Relaxed structures from a DFT study of Sb on Al's site in AlN (P63mc)

They can include metastable forms and reference structures, such as a clean host or a free molecule. Learned potentials proposed many of the starting structures, and made any amorphous part.

A periodic cell (Al31N32Sb, charge +1, net moment 1 μB), relaxed in HSE06:
64
Lattice="7.7677 2.6908 -4.9791 -1.5535 8.0724 -4.9791 7.7677 2.6908 4.9791" pbc="T T T"
N 4.658 9.884 -8.055
N 7.771 9.875 -8.052
Al 3.11 8.965 -7.463
Al 6.21 8.982 -7.464
N 4.667 6.273 -5.557
N 7.76 6.422 -5.638
N 3.134 8.962 -5.567
N 6.21 8.993 -5.569
N 9.329 8.984 -5.567
N 10.865 11.644 -5.567
Sb 7.77 4.481 -4.956
Al 3.108 7.173 -4.974
Al 6.177 7.226 -4.967
Al 9.345 7.221 -4.97
Al 4.663 9.859 -4.964
Al 7.771 9.85 -4.966
Al 10.87 9.867 -4.971
Al 12.4 12.512 -4.97
N 1.565 4.495 -3.078
N 4.663 4.48 -3.07
N 10.868 4.476 -3.073
N 3.109 7.173 -3.08
N 6.218 7.173 -3.07
N 9.304 7.167 -3.075
N 12.397 7.187 -3.08
N 4.657 9.848 -3.079
N 7.767 9.842 -3.08
N 10.869 9.868 -3.072
N 13.955 9.885 -3.079
N 7.764 4.486 -2.814
Al 3.101 3.587 -2.482
Al 1.564 6.28 -2.483
Al 4.658 6.278 -2.485
Al 10.861 6.273 -2.485
Al 3.109 8.958 -2.483
Al 6.212 8.973 -2.482
Al 9.325 8.967 -2.484
Al 12.419 8.973 -2.481
Al 6.166 3.566 -2.4
Al 9.364 3.562 -2.4
Al 7.762 6.33 -2.4
N 1.691 0.817 -0.667
N 13.85 6.21 -0.661
N 3.094 3.582 -0.58
N 4.652 6.283 -0.589
N 10.85 6.267 -0.59
N 9.34 8.947 -0.588
N 6.212 8.982 -0.58
N 6.188 3.586 -0.521
N 9.332 3.58 -0.522
N 7.755 6.301 -0.522
Al 3.169 1.794 0.009
Al 4.635 4.501 0.014
Al 7.761 4.487 0.005
Al 10.888 4.487 0.012
Al 6.187 7.187 0.015
Al 9.328 7.174 0.016
Al 12.364 7.179 0.011
Al 7.798 9.811 0.009
N 7.763 4.486 1.937
N 10.894 4.496 1.899
Al 6.175 3.573 2.415
Al 9.353 3.568 2.41
Al 7.759 6.317 2.417

A periodic cell (Al31N32Sb), relaxed in HSE06:
64
Lattice="7.7677 2.6908 -4.9791 -1.5535 8.0724 -4.9791 7.7677 2.6908 4.9791" pbc="T T T"
N 4.663 9.904 -8.056
N 7.774 9.891 -8.056
Al 3.117 8.972 -7.46
Al 6.213 8.997 -7.463
N 7.757 6.379 -5.717
N 4.667 6.274 -5.552
N 3.118 8.944 -5.565
N 6.214 8.984 -5.565
N 9.335 8.959 -5.562
N 10.89 11.652 -5.562
Al 3.115 7.17 -4.964
Al 6.204 7.201 -4.985
Al 9.317 7.187 -4.983
Al 10.872 9.867 -4.973
Al 12.415 12.554 -4.984
Sb 7.77 4.482 -4.924
Al 4.648 9.829 -4.943
Al 7.786 9.825 -4.941
N 1.588 4.507 -3.069
N 4.685 4.475 -3.076
N 10.856 4.466 -3.077
N 3.115 7.17 -3.068
N 6.234 7.158 -3.077
N 9.289 7.154 -3.077
N 12.374 7.197 -3.066
N 4.658 9.824 -3.069
N 7.766 9.822 -3.066
N 10.865 9.871 -3.074
N 13.936 9.901 -3.066
Al 3.115 3.593 -2.476
Al 1.561 6.284 -2.478
Al 4.673 6.27 -2.488
Al 10.849 6.265 -2.484
Al 3.105 8.959 -2.478
Al 6.213 8.959 -2.476
Al 9.323 8.958 -2.481
Al 12.413 8.977 -2.474
Al 6.181 3.574 -2.33
Al 9.355 3.568 -2.33
Al 7.762 6.313 -2.33
N 7.768 4.484 -2.222
N 1.646 0.843 -0.737
N 13.889 6.236 -0.739
N 3.076 3.576 -0.578
N 4.656 6.28 -0.589
N 10.861 6.27 -0.586
N 6.209 9.001 -0.577
N 9.348 8.972 -0.586
N 6.093 3.528 -0.442
N 9.431 3.523 -0.441
N 7.758 6.412 -0.442
Al 7.763 4.487 -0.213
Al 3.138 1.782 -0.008
Al 4.604 4.497 0.037
Al 10.919 4.488 0.038
Al 6.175 7.218 0.037
Al 9.346 7.204 0.036
Al 12.401 7.17 -0.006
Al 7.793 9.845 -0.008
N 7.762 4.487 1.825
N 10.912 4.508 1.913
Al 6.198 3.586 2.339
Al 9.328 3.583 2.342
Al 7.761 6.293 2.339

A periodic cell (Al31N32Sb, charge -1, net moment 1 μB), relaxed in HSE06:
64
Lattice="7.7677 2.6908 -4.9791 -1.5535 8.0724 -4.9791 7.7677 2.6908 4.9791" pbc="T T T"
N 4.655 9.893 -8.062
N 7.776 9.892 -8.063
Al 3.106 8.978 -7.46
Al 6.208 8.997 -7.477
N 7.728 6.439 -5.757
N 4.646 6.281 -5.565
N 9.342 8.94 -5.563
N 3.107 8.958 -5.565
N 6.206 8.988 -5.583
N 10.895 11.625 -5.557
Al 9.304 7.141 -4.973
Al 3.101 7.181 -4.971
Al 6.193 7.195 -5.01
Al 4.643 9.838 -4.962
Al 7.788 9.812 -4.964
Al 10.871 9.854 -4.976
Al 12.417 12.585 -5.002
Sb 7.93 4.573 -4.807
N 1.579 4.505 -3.083
N 4.677 4.479 -3.091
N 10.894 4.466 -3.058
N 3.113 7.171 -3.074
N 6.24 7.152 -3.093
N 9.309 7.182 -3.056
N 12.371 7.209 -3.099
N 4.673 9.815 -3.097
N 7.767 9.812 -3.094
N 10.862 9.879 -3.077
N 13.922 9.906 -3.095
Al 3.112 3.594 -2.495
Al 1.561 6.276 -2.477
Al 4.673 6.268 -2.507
Al 10.865 6.269 -2.479
Al 3.13 8.963 -2.469
Al 6.217 8.956 -2.493
Al 9.324 8.972 -2.477
Al 12.409 8.978 -2.485
Al 6.184 3.576 -2.376
Al 9.375 3.578 -2.344
Al 7.781 6.32 -2.345
N 7.773 4.483 -2.239
N 1.686 0.791 -0.781
N 13.791 6.182 -0.781
N 3.089 3.582 -0.606
N 4.656 6.277 -0.609
N 10.843 6.274 -0.586
N 6.205 8.991 -0.596
N 9.339 8.968 -0.583
N 6.096 3.531 -0.481
N 9.433 3.517 -0.459
N 7.751 6.405 -0.46
Al 7.76 4.479 -0.215
Al 3.095 1.792 0
Al 4.609 4.492 0.012
Al 10.927 4.487 0.016
Al 6.168 7.216 0.015
Al 9.338 7.201 0.026
Al 12.423 7.159 -0.03
Al 7.779 9.848 -0.024
N 7.754 4.484 1.806
N 10.906 4.509 1.89
Al 9.321 3.575 2.329
Al 7.744 6.291 2.334
Al 6.187 3.58 2.37

A periodic cell (Al31N32Sb, charge -2), relaxed in HSE06:
64
Lattice="7.7677 2.6908 -4.9791 -1.5535 8.0724 -4.9791 7.7677 2.6908 4.9791" pbc="T T T"
N 4.656 9.896 -8.064
N 7.78 9.904 -8.059
Al 3.102 8.988 -7.457
Al 6.209 9.004 -7.481
N 7.718 6.467 -5.763
N 4.639 6.28 -5.566
N 9.343 8.914 -5.554
N 3.101 8.967 -5.564
N 6.208 8.988 -5.593
N 10.886 11.574 -5.538
Al 3.097 7.192 -4.966
Al 6.193 7.188 -5.015
Al 4.643 9.838 -4.982
Al 7.796 9.801 -4.968
Al 10.864 9.826 -4.965
Al 12.397 12.593 -5.011
Al 9.305 7.089 -4.947
Sb 8.051 4.622 -4.727
N 1.568 4.506 -3.079
N 4.677 4.485 -3.099
N 6.251 7.147 -3.096
N 3.116 7.174 -3.07
N 12.368 7.234 -3.133
N 4.696 9.795 -3.13
N 7.774 9.81 -3.101
N 10.863 9.885 -3.065
N 13.92 9.914 -3.1
N 10.937 4.477 -3.022
N 9.333 7.204 -3.024
Al 3.112 3.598 -2.503
Al 1.564 6.274 -2.466
Al 4.677 6.27 -2.513
Al 10.896 6.28 -2.45
Al 6.226 8.957 -2.501
Al 9.33 8.983 -2.463
Al 12.41 8.981 -2.485
Al 6.202 3.59 -2.413
Al 3.16 8.975 -2.443
Al 9.401 3.595 -2.339
Al 7.805 6.333 -2.341
N 7.791 4.494 -2.235
N 13.558 6.053 -0.877
N 1.734 0.763 -0.8
N 3.111 3.593 -0.625
N 4.659 6.28 -0.619
N 10.789 6.282 -0.565
N 6.201 8.996 -0.602
N 9.335 8.974 -0.571
N 6.106 3.532 -0.503
N 9.434 3.511 -0.455
N 7.734 6.408 -0.458
Al 7.76 4.479 -0.213
Al 3.066 1.815 0.026
Al 4.619 4.495 -0.01
Al 10.938 4.487 0.007
Al 12.409 7.143 -0.04
Al 6.158 7.224 0.012
Al 9.313 7.21 0.035
Al 7.773 9.857 -0.025
N 7.746 4.478 1.807
N 10.905 4.513 1.88
Al 9.319 3.574 2.334
Al 7.735 6.285 2.349
Al 6.161 3.562 2.37

A periodic cell (Al31N32Sb, charge -3, net moment 1 μB), relaxed in HSE06:
64
Lattice="7.7677 2.6908 -4.9791 -1.5535 8.0724 -4.9791 7.7677 2.6908 4.9791" pbc="T T T"
N 4.65 9.878 -8.04
N 7.799 9.855 -8.03
Al 6.216 8.984 -7.467
Al 3.091 8.983 -7.448
N 7.733 6.553 -5.814
N 4.638 6.286 -5.564
N 3.098 8.965 -5.556
N 6.195 8.991 -5.583
N 9.366 8.92 -5.543
N 10.913 11.584 -5.531
Al 9.277 7.079 -4.952
Al -0.013 7.217 -4.986
Al 3.091 7.192 -4.964
Al 6.22 7.168 -5.012
Al 4.637 9.835 -4.978
Al 7.799 9.8 -4.99
Al 10.873 9.836 -4.958
Al 12.431 12.622 -4.992
Sb 7.993 4.507 -4.576
N 1.59 4.498 -3.102
N 4.669 4.483 -3.086
N 3.115 7.175 -3.066
N 6.235 7.166 -3.084
N 12.366 7.242 -3.137
N 4.697 9.803 -3.129
N 7.771 9.808 -3.125
N 10.858 9.884 -3.059
N 13.908 9.906 -3.118
N 10.953 4.481 -3.015
N 9.334 7.206 -3.024
Al 3.106 3.586 -2.501
Al 1.573 6.25 -2.452
Al 4.676 6.273 -2.512
Al 10.899 6.283 -2.452
Al 6.228 8.968 -2.501
Al 9.318 8.988 -2.459
Al 12.409 8.984 -2.484
Al 6.191 3.577 -2.402
Al 9.382 3.586 -2.389
Al 7.792 6.324 -2.373
Al 3.17 8.98 -2.434
N 7.765 4.491 -2.185
N 1.783 0.759 -0.861
N 13.549 6.055 -0.895
N 3.094 3.582 -0.616
N 4.659 6.279 -0.62
N 10.801 6.292 -0.572
N 6.207 9 -0.605
N 9.324 8.983 -0.568
N 6.088 3.529 -0.49
N 9.444 3.512 -0.477
N 7.738 6.417 -0.471
Al 7.759 4.482 -0.217
Al 3.041 1.8 0.027
Al 4.604 4.493 -0.01
Al 10.947 4.491 -0.016
Al 6.164 7.228 0
Al 9.316 7.217 0.02
Al 12.428 7.152 -0.033
N 7.748 4.485 1.784
N 10.918 4.519 1.853
Al 9.327 3.581 2.316
Al 6.167 3.572 2.358
Al 7.745 6.295 2.351

A periodic cell (Al31N32Sb, charge -4), relaxed in HSE06:
64
Lattice="7.7677 2.6908 -4.9791 -1.5535 8.0724 -4.9791 7.7677 2.6908 4.9791" pbc="T T T"
N 7.821 9.785 -7.98
N 4.647 9.855 -8.01
Al 6.227 8.948 -7.434
Al 3.08 8.976 -7.433
N 7.743 6.786 -5.886
N 4.639 6.29 -5.558
N 6.159 9.018 -5.562
N 9.411 8.948 -5.52
N 3.087 8.966 -5.541
N 10.938 11.592 -5.52
Al 9.262 7.096 -4.966
Al 3.08 7.19 -4.957
Al 6.234 7.176 -5.01
Al 4.618 9.844 -4.966
Al 7.801 9.791 -5.022
Al 12.466 12.645 -4.966
Al -0.044 7.269 -4.945
Al 10.897 9.853 -4.94
Sb 7.987 4.355 -4.509
N 7.768 9.796 -3.157
N 1.622 4.48 -3.123
N 4.669 4.476 -3.081
N 3.116 7.17 -3.058
N 6.224 7.172 -3.081
N 12.358 7.243 -3.138
N 4.699 9.808 -3.122
N 13.887 9.892 -3.138
N 10.971 4.479 -3.001
N 9.324 7.191 -3.031
N 10.854 9.877 -3.042
Al 3.11 3.569 -2.504
Al 4.674 6.27 -2.512
Al 10.899 6.277 -2.455
Al 6.232 8.975 -2.504
Al 9.302 8.988 -2.454
Al 12.407 8.981 -2.477
Al 6.182 3.56 -2.39
Al 9.361 3.564 -2.444
Al 1.581 6.209 -2.42
Al 7.774 6.32 -2.388
Al 3.18 8.979 -2.421
N 7.736 4.504 -2.178
N 1.832 0.734 -0.938
N 13.533 6.047 -0.905
N 3.082 3.573 -0.612
N 4.664 6.276 -0.623
N 10.805 6.3 -0.583
N 6.214 8.996 -0.611
N 9.313 8.986 -0.563
N 6.077 3.536 -0.48
N 9.442 3.517 -0.497
N 7.743 6.423 -0.48
Al 7.759 4.489 -0.223
Al 3.002 1.784 0.034
Al 4.59 4.494 -0.009
Al 10.955 4.492 -0.044
Al 6.169 7.231 -0.008
Al 9.32 7.223 0.013
Al 12.438 7.157 -0.031
N 7.746 4.497 1.777
N 10.934 4.519 1.822
Al 9.335 3.579 2.273
Al 6.168 3.578 2.358
Al 7.752 6.322 2.358

A periodic cell (Al31N32Sb, charge +2), relaxed in DD-RSH-CAM:
64
Lattice="7.7677 2.6908 -4.9791 -1.5535 8.0724 -4.9791 7.7677 2.6908 4.9791" pbc="T T T"
N 4.66 9.877 -8.055
N 7.767 9.873 -8.053
Al 6.212 8.975 -7.463
N 4.668 6.272 -5.562
N 7.765 6.351 -5.595
N 3.12 8.964 -5.569
N 6.216 8.979 -5.568
N 9.318 8.978 -5.568
N 10.865 11.657 -5.569
Al 4.59 4.505 -4.956
Sb 7.77 4.485 -4.987
Al 3.108 7.175 -4.973
Al 6.16 7.226 -4.957
Al 9.369 7.226 -4.96
Al 4.665 9.861 -4.972
Al 7.767 9.86 -4.969
Al 10.869 9.868 -4.974
Al 12.407 12.489 -4.959
N 1.559 4.492 -3.078
N 4.662 4.483 -3.071
N 10.869 4.481 -3.074
N 3.108 7.173 -3.079
N 6.216 7.174 -3.072
N 9.311 7.17 -3.076
N 12.412 7.179 -3.076
N 4.656 9.857 -3.077
N 7.768 9.855 -3.075
N 10.873 9.866 -3.076
N 13.971 9.878 -3.077
N 7.765 4.485 -3.006
Al 3.101 3.585 -2.483
Al 1.565 6.281 -2.486
Al 4.654 6.282 -2.478
Al 10.868 6.277 -2.484
Al 3.11 8.957 -2.487
Al 6.212 8.974 -2.484
Al 9.329 8.971 -2.487
Al 12.423 8.972 -2.489
Al 10.877 11.651 -2.487
Al 6.159 3.56 -2.429
Al 9.373 3.557 -2.429
Al 7.764 6.339 -2.43
N 1.619 0.858 -0.615
N 3.101 3.584 -0.582
N 6.212 3.591 -0.556
N 9.314 3.591 -0.556
N 13.919 6.243 -0.616
N 4.653 6.282 -0.586
N 7.763 6.276 -0.557
N 10.867 6.272 -0.589
N 6.214 8.976 -0.582
N 9.333 8.959 -0.589
Al 3.179 1.811 0.021
Al 4.652 4.501 0.008
Al 7.763 4.486 0.025
Al 10.88 4.487 0.009
Al 6.195 7.174 0.007
Al 9.327 7.173 0.006
Al 7.789 9.793 0.021
N 10.884 4.489 1.904
N 7.765 4.486 1.95
Al 6.182 3.573 2.413
Al 9.349 3.571 2.413
Al 7.764 6.312 2.412

A periodic cell (Al31N32Sb, charge +1, net moment 1 μB), relaxed in DD-RSH-CAM:
64
Lattice="7.7677 2.6908 -4.9791 -1.5535 8.0724 -4.9791 7.7677 2.6908 4.9791" pbc="T T T"
N 4.657 9.883 -8.054
N 7.771 9.874 -8.051
Al 3.109 8.965 -7.462
Al 6.21 8.982 -7.463
N 4.666 6.273 -5.557
N 7.76 6.415 -5.637
N 3.133 8.963 -5.566
N 6.209 8.991 -5.568
N 9.329 8.983 -5.566
N 10.866 11.644 -5.566
Sb 7.771 4.481 -4.957
Al 3.108 7.173 -4.974
Al 6.178 7.224 -4.968
Al 9.343 7.22 -4.97
Al 4.663 9.859 -4.964
Al 7.771 9.85 -4.967
Al 10.87 9.868 -4.971
Al 12.4 12.513 -4.97
N 1.564 4.494 -3.079
N 4.663 4.48 -3.07
N 10.868 4.476 -3.072
N 3.11 7.173 -3.079
N 6.218 7.174 -3.069
N 9.305 7.168 -3.075
N 12.398 7.187 -3.081
N 4.657 9.849 -3.08
N 7.767 9.843 -3.081
N 10.869 9.868 -3.072
N 13.956 9.885 -3.079
N 7.763 4.486 -2.813
Al 3.1 3.587 -2.482
Al 1.564 6.279 -2.483
Al 4.659 6.278 -2.485
Al 10.862 6.274 -2.484
Al 3.11 8.958 -2.482
Al 6.212 8.974 -2.482
Al 9.325 8.968 -2.483
Al 12.419 8.973 -2.482
Al 6.166 3.566 -2.4
Al 9.363 3.562 -2.401
Al 7.762 6.329 -2.401
N 1.686 0.82 -0.668
N 13.855 6.213 -0.661
N 3.094 3.582 -0.581
N 4.652 6.283 -0.589
N 10.851 6.268 -0.589
N 9.338 8.948 -0.587
N 6.212 8.981 -0.58
N 6.188 3.585 -0.522
N 9.332 3.579 -0.523
N 7.756 6.301 -0.523
Al 3.167 1.794 0.009
Al 4.636 4.501 0.014
Al 7.761 4.487 0.003
Al 10.888 4.487 0.012
Al 6.188 7.186 0.015
Al 9.328 7.174 0.016
Al 12.366 7.179 0.01
Al 7.797 9.813 0.009
N 7.762 4.486 1.936
N 10.893 4.496 1.898
Al 6.175 3.573 2.415
Al 9.353 3.568 2.41
Al 7.759 6.317 2.417

A periodic cell (Al31N32Sb), relaxed in DD-RSH-CAM:
64
Lattice="7.7677 2.6908 -4.9791 -1.5535 8.0724 -4.9791 7.7677 2.6908 4.9791" pbc="T T T"
N 4.661 9.902 -8.054
N 7.776 9.889 -8.054
Al 3.113 8.973 -7.46
Al 6.213 8.997 -7.462
N 7.758 6.375 -5.718
N 4.666 6.274 -5.553
N 3.117 8.945 -5.565
N 6.214 8.983 -5.564
N 9.337 8.958 -5.56
N 10.892 11.65 -5.562
Al 3.114 7.171 -4.962
Al 6.205 7.199 -4.985
Al 9.315 7.187 -4.983
Al 10.872 9.867 -4.971
Al 12.415 12.555 -4.983
Sb 7.769 4.483 -4.93
Al 4.648 9.829 -4.945
Al 7.787 9.826 -4.944
N 1.588 4.506 -3.072
N 4.687 4.473 -3.076
N 10.858 4.466 -3.075
N 3.116 7.169 -3.066
N 6.235 7.157 -3.076
N 9.291 7.156 -3.075
N 12.373 7.198 -3.071
N 4.66 9.824 -3.072
N 7.764 9.821 -3.07
N 10.863 9.872 -3.072
N 13.933 9.902 -3.07
Al 3.115 3.595 -2.477
Al 1.562 6.281 -2.476
Al 4.675 6.269 -2.488
Al 10.85 6.265 -2.483
Al 3.108 8.959 -2.478
Al 6.213 8.958 -2.477
Al 9.321 8.96 -2.479
Al 12.412 8.978 -2.475
Al 6.184 3.574 -2.328
Al 9.354 3.568 -2.33
Al 7.764 6.311 -2.329
N 7.77 4.484 -2.218
N 1.641 0.846 -0.741
N 13.893 6.237 -0.739
N 3.074 3.574 -0.579
N 4.656 6.28 -0.589
N 10.862 6.27 -0.585
N 6.21 9.004 -0.578
N 9.346 8.972 -0.584
N 6.094 3.528 -0.443
N 9.431 3.524 -0.444
N 7.758 6.411 -0.443
Al 7.763 4.487 -0.21
Al 3.135 1.779 -0.007
Al 4.603 4.495 0.034
Al 10.919 4.487 0.035
Al 6.176 7.219 0.035
Al 9.346 7.203 0.034
Al 12.403 7.17 -0.007
Al 7.793 9.85 -0.007
N 7.761 4.489 1.836
N 10.911 4.51 1.909
Al 6.192 3.583 2.341
Al 9.333 3.58 2.341
Al 7.759 6.3 2.341

A periodic cell (Al31N32Sb, charge -1, net moment 1 μB), relaxed in DD-RSH-CAM:
64
Lattice="7.7677 2.6908 -4.9791 -1.5535 8.0724 -4.9791 7.7677 2.6908 4.9791" pbc="T T T"
N 4.656 9.897 -8.062
N 7.774 9.895 -8.062
Al 3.109 8.979 -7.464
Al 6.206 8.999 -7.477
N 7.732 6.434 -5.76
N 4.652 6.277 -5.568
N 9.34 8.94 -5.567
N 3.103 8.953 -5.568
N 6.207 8.988 -5.581
N 10.892 11.625 -5.56
Al 9.308 7.145 -4.974
Al 3.107 7.178 -4.972
Al 6.195 7.196 -5.009
Al 4.639 9.835 -4.962
Al 7.79 9.815 -4.962
Al 10.869 9.855 -4.978
Al 12.412 12.581 -5.003
Sb 7.934 4.576 -4.825
N 1.58 4.506 -3.087
N 4.677 4.478 -3.089
N 10.893 4.467 -3.054
N 3.116 7.168 -3.076
N 6.24 7.151 -3.092
N 9.305 7.181 -3.056
N 12.372 7.208 -3.098
N 4.671 9.813 -3.098
N 7.767 9.814 -3.093
N 10.861 9.878 -3.078
N 13.925 9.907 -3.093
Al 3.112 3.594 -2.496
Al 1.562 6.277 -2.481
Al 4.675 6.265 -2.503
Al 10.863 6.271 -2.48
Al 3.128 8.96 -2.472
Al 6.217 8.956 -2.494
Al 9.324 8.97 -2.481
Al 12.408 8.978 -2.489
Al 6.187 3.579 -2.368
Al 9.367 3.582 -2.339
Al 7.78 6.312 -2.341
N 7.77 4.482 -2.219
N 1.685 0.795 -0.78
N 13.79 6.18 -0.781
N 3.089 3.582 -0.607
N 4.657 6.279 -0.605
N 10.841 6.273 -0.587
N 6.205 8.995 -0.597
N 9.342 8.973 -0.587
N 6.092 3.526 -0.475
N 9.433 3.517 -0.456
N 7.752 6.411 -0.459
Al 7.755 4.48 -0.222
Al 3.099 1.794 0.003
Al 4.61 4.492 0.013
Al 10.925 4.485 0.019
Al 6.17 7.22 0.017
Al 9.338 7.205 0.024
Al 12.421 7.156 -0.028
Al 7.782 9.846 -0.024
N 7.754 4.484 1.808
N 10.906 4.508 1.892
Al 9.322 3.575 2.329
Al 7.747 6.293 2.33
Al 6.186 3.576 2.37

A periodic cell (Al31N32Sb, charge -2), relaxed in DD-RSH-CAM:
64
Lattice="7.7677 2.6908 -4.9791 -1.5535 8.0724 -4.9791 7.7677 2.6908 4.9791" pbc="T T T"
N 4.655 9.896 -8.063
N 7.779 9.904 -8.059
Al 3.102 8.988 -7.457
Al 6.207 9.003 -7.481
N 7.724 6.47 -5.762
N 4.641 6.279 -5.568
N 9.343 8.918 -5.555
N 3.105 8.965 -5.564
N 6.209 8.987 -5.592
N 10.883 11.573 -5.539
Al 3.099 7.19 -4.968
Al 6.195 7.188 -5.016
Al 4.644 9.838 -4.98
Al 7.796 9.804 -4.967
Al 10.865 9.828 -4.965
Al 12.393 12.59 -5.013
Al 9.31 7.096 -4.947
Sb 8.062 4.63 -4.743
N 1.569 4.507 -3.081
N 4.677 4.484 -3.098
N 6.251 7.148 -3.095
N 3.117 7.173 -3.071
N 12.366 7.233 -3.134
N 4.694 9.794 -3.13
N 7.774 9.811 -3.101
N 10.862 9.885 -3.066
N 13.92 9.913 -3.101
N 10.936 4.475 -3.02
N 9.331 7.205 -3.024
Al 3.113 3.597 -2.503
Al 1.565 6.274 -2.466
Al 4.678 6.269 -2.512
Al 6.225 8.958 -2.502
Al 9.329 8.982 -2.463
Al 12.409 8.981 -2.488
Al 6.204 3.59 -2.409
Al 10.893 6.279 -2.45
Al 3.158 8.974 -2.443
Al 9.397 3.596 -2.336
Al 7.804 6.33 -2.339
N 7.789 4.495 -2.23
N 13.549 6.047 -0.877
N 1.737 0.766 -0.798
N 3.113 3.594 -0.626
N 4.661 6.28 -0.617
N 10.786 6.281 -0.565
N 6.201 8.997 -0.602
N 9.335 8.975 -0.571
N 6.106 3.531 -0.502
N 9.433 3.512 -0.456
N 7.734 6.41 -0.459
Al 7.758 4.479 -0.215
Al 3.072 1.815 0.026
Al 4.621 4.494 -0.009
Al 10.935 4.486 0.008
Al 12.407 7.139 -0.041
Al 6.16 7.225 0.012
Al 9.312 7.21 0.035
Al 7.774 9.859 -0.026
N 7.744 4.478 1.813
N 10.905 4.513 1.88
Al 9.321 3.574 2.337
Al 6.156 3.559 2.374
Al 7.736 6.287 2.351

A periodic cell (Al31N32Sb, charge -3, net moment 1 μB), relaxed in DD-RSH-CAM:
64
Lattice="7.7677 2.6908 -4.9791 -1.5535 8.0724 -4.9791 7.7677 2.6908 4.9791" pbc="T T T"
N 4.65 9.879 -8.041
N 7.799 9.855 -8.03
Al 6.215 8.985 -7.466
Al 3.092 8.983 -7.449
N 7.737 6.559 -5.811
N 4.64 6.284 -5.568
N 3.102 8.963 -5.557
N 6.196 8.992 -5.583
N 9.366 8.925 -5.544
N 10.909 11.583 -5.533
Al 9.281 7.086 -4.954
Al -0.012 7.216 -4.987
Al 3.093 7.19 -4.965
Al 6.221 7.169 -5.014
Al 4.638 9.835 -4.977
Al 7.799 9.803 -4.988
Al 10.873 9.837 -4.959
Al 12.426 12.619 -4.995
Sb 8.005 4.507 -4.585
N 1.59 4.499 -3.102
N 4.669 4.482 -3.086
N 3.117 7.173 -3.067
N 6.234 7.166 -3.084
N 12.364 7.24 -3.137
N 4.696 9.802 -3.129
N 7.77 9.809 -3.124
N 10.858 9.883 -3.06
N 13.909 9.906 -3.118
N 10.952 4.48 -3.014
N 9.332 7.206 -3.024
Al 3.107 3.587 -2.502
Al 1.573 6.25 -2.453
Al 4.676 6.272 -2.511
Al 10.897 6.282 -2.452
Al 6.227 8.968 -2.503
Al 9.318 8.988 -2.459
Al 12.408 8.984 -2.487
Al 6.193 3.577 -2.399
Al 9.379 3.587 -2.386
Al 7.791 6.324 -2.369
Al 3.168 8.979 -2.435
N 7.764 4.493 -2.184
N 1.786 0.759 -0.858
N 13.541 6.049 -0.895
N 3.095 3.583 -0.617
N 4.66 6.278 -0.619
N 10.797 6.291 -0.572
N 6.207 9 -0.607
N 9.326 8.982 -0.569
N 6.088 3.527 -0.491
N 9.442 3.513 -0.478
N 7.739 6.419 -0.471
Al 7.758 4.484 -0.219
Al 3.046 1.8 0.025
Al 4.605 4.492 -0.009
Al 10.943 4.489 -0.014
Al 12.425 7.149 -0.036
Al 6.166 7.229 0.002
Al 9.315 7.217 0.021
N 7.747 4.485 1.788
N 10.918 4.518 1.853
Al 9.328 3.581 2.32
Al 6.163 3.569 2.363
Al 7.745 6.298 2.356

A periodic cell (Al31N32Sb, charge -4), relaxed in DD-RSH-CAM:
64
Lattice="7.7677 2.6908 -4.9791 -1.5535 8.0724 -4.9791 7.7677 2.6908 4.9791" pbc="T T T"
N 7.822 9.785 -7.98
N 4.646 9.856 -8.011
Al 3.081 8.975 -7.434
Al 6.227 8.951 -7.434
N 7.744 6.795 -5.885
N 4.642 6.288 -5.562
N 6.16 9.022 -5.562
N 3.093 8.964 -5.543
N 9.41 8.953 -5.522
N 10.933 11.59 -5.522
Al 9.263 7.104 -4.969
Al 3.083 7.188 -4.959
Al 6.236 7.18 -5.014
Al 4.619 9.845 -4.965
Al 7.801 9.796 -5.018
Al 12.46 12.641 -4.969
Al -0.04 7.264 -4.947
Al 10.896 9.853 -4.943
Sb 7.999 4.347 -4.509
N 7.768 9.798 -3.154
N 1.622 4.482 -3.123
N 4.669 4.476 -3.082
N 3.118 7.169 -3.06
N 6.225 7.171 -3.082
N 12.357 7.242 -3.138
N 4.697 9.808 -3.122
N 13.888 9.894 -3.138
N 10.972 4.479 -3.001
N 9.322 7.192 -3.032
N 10.854 9.877 -3.045
Al 3.11 3.57 -2.506
Al 4.675 6.269 -2.512
Al 10.897 6.276 -2.454
Al 6.231 8.975 -2.506
Al 9.303 8.987 -2.455
Al 12.406 8.982 -2.481
Al 6.182 3.561 -2.386
Al 9.36 3.565 -2.439
Al 1.581 6.211 -2.422
Al 7.774 6.319 -2.385
Al 3.179 8.979 -2.422
N 7.734 4.504 -2.178
N 1.836 0.732 -0.932
N 13.525 6.04 -0.904
N 3.082 3.575 -0.613
N 4.665 6.275 -0.622
N 10.801 6.298 -0.583
N 6.213 8.995 -0.612
N 9.318 8.983 -0.565
N 6.076 3.535 -0.481
N 9.44 3.518 -0.497
N 7.743 6.424 -0.481
Al 7.757 4.49 -0.225
Al 3.009 1.783 0.032
Al 4.591 4.493 -0.007
Al 10.952 4.49 -0.04
Al 6.171 7.23 -0.006
Al 9.319 7.221 0.014
Al 12.435 7.154 -0.035
N 7.745 4.498 1.782
N 10.933 4.518 1.824
Al 9.336 3.579 2.283
Al 6.164 3.576 2.364
Al 7.752 6.327 2.363
